Computed properties of NaSbBr2Cl2 (Pm)

This crystal was built from NaSbCl4 (C2/m; itself made from MgCl2 by substitution) by rearranging the Na and Sb atoms into a pattern of space group P2/m, then making a 1 + 1 superlattice of Cl and Br (001) planes (on the ordered crystal's own axes).

VASP relaxed the cell in PBE+D3(BJ), with PBE PAW potentials (Na_pv, Cl, Br, Sb), a 370 eV cutoff, Gaussian smearing of 0.02 eV. That geometry also served for G0W0@PBEsol (VASP).

Computing times, on virtual CPUs of a shared server
Method | k-points | One run
PBE+D3(BJ) (VASP) | 7×5×4 | not given
r2SCAN+D3(BJ) (GPAW) | 7×5×4 | 3.6 min on 4 CPUs
HSE06@PBE (GPAW) | 4×3×2 | 71 s on 2 CPUs
G0W0@PBEsol (VASP) | 3×2×2 | not given
One run is the wall time to compute the 6-atom cell from scratch, at fixed geometry with those k-points, plus any analysis of its bands, orbitals and charges, which differs between methods.

A machine-learned potential finds that this structure, once disturbed, distorts and gains at least 12 meV per atom. The G0W0@PBEsol k-mesh misses a band edge, which was reached by a step of 0.08 eV along the PBE+D3(BJ) bands. The formation energy's elemental references include the Br2 molecule.

Property | Method and value
Band gap (eV) | PBE+D3(BJ) gives 1.80, G0W0@PBEsol gives 3.19
Formation energy (eV/atom) | PBE+D3(BJ) gives −1.199
Volume per atom (Å³) | PBE+D3(BJ) gives 29.46
Harmonic-mean electron mass (m_e) | PBE+D3(BJ) gives 0.554

In PBE+D3(BJ) the gap is indirect; the valence edge is mainly Br p and Cl p; the conduction edge is mainly Sb p.

At 0 K, the machine-learned potential MACE-MPA-0+D3(BJ) finds it unstable, with imaginary vibration at the zone centre (down to 55i cm⁻¹).

The crystal is monoclinic (Pm). Its primitive cell in extended XYZ format, in Å:
6
Lattice="0 -4.053 0 -6.549 0 -0.0634 2.6622 0 -6.6337" pbc="T T T"
Na -0.039 0 -0.085
Sb -5.194 -2.026 -3.327
Br 0.204 0 -4.909
Br -2.953 -2.026 -4.925
Cl -0.806 -2.026 -1.753
Cl -4.204 0 -1.775